SrCoTeO2 (P4/mmm)

SrCoTeO2 was modelled from SrCoSO2 (P4/mmm; itself made from SrCoO3 by substitution) by replacing S by Te.

The geometry is from PBE (GPAW, 800 eV cutoff) under symmetry constraints. Values from the machine-learned potential PET-OMat-S follow a separate relaxation.

Computing times, on virtual CPUs of a shared server
Method | k-points | One run
PBE (GPAW) | 8×8×3 | 2.2 min on 8 CPUs
PET-OMat-S | n/a | under 1 s on 1 CPU
One run is the wall time to compute the 10-atom cell from scratch, at fixed geometry with those k-points, plus any analysis of its bands, orbitals and charges, which differs between methods.

A machine-learned potential finds that this structure, once disturbed, distorts and gains at least 723 meV per atom. The density of states is a broadened average over interpolated bands, and can be 20% or more from the value at the Fermi level itself. Bulk SrCoTeO2 was computed with one antiparallel order, which can lower its symmetry. At its relaxed geometry under PBE, the parallel order ends about 40 meV per magnetic atom higher, and no other order was tried. A review of the runs doubts the density of states, as the average over energy may be far from the value at the Fermi level itself, and can even change the other way.

data_SrCoTeO2
_symmetry_space_group_name_H-M 'P4/mmm'
_symmetry_Int_Tables_number 123
_cell_length_a 4.195
_cell_length_b 4.195
_cell_length_c 5.15
_cell_angle_alpha 90
_cell_angle_beta 90
_cell_angle_gamma 90
loop_
_atom_site_label
_atom_site_fract_x
_atom_site_fract_y
_atom_site_fract_z
O1 0 0.5 0
Te1 0 0 0.5
Co1 0 0 0
Sr1 0.5 0.5 0.5

Property | PBE | PET-OMat-S
Formation energy (eV/atom) | −0.625 | n/a
Volume per atom (Å³) | 18.13 | 18.78
Density of states within 0.4 eV of E_F (states/eV per atom) | 0.86 | n/a

It has no band gap in PBE, and the states at the Fermi level are mainly Co d and O p.

At 0 K, PET-OMat-S finds it unstable, with imaginary vibration at the zone centre (down to 226i cm⁻¹).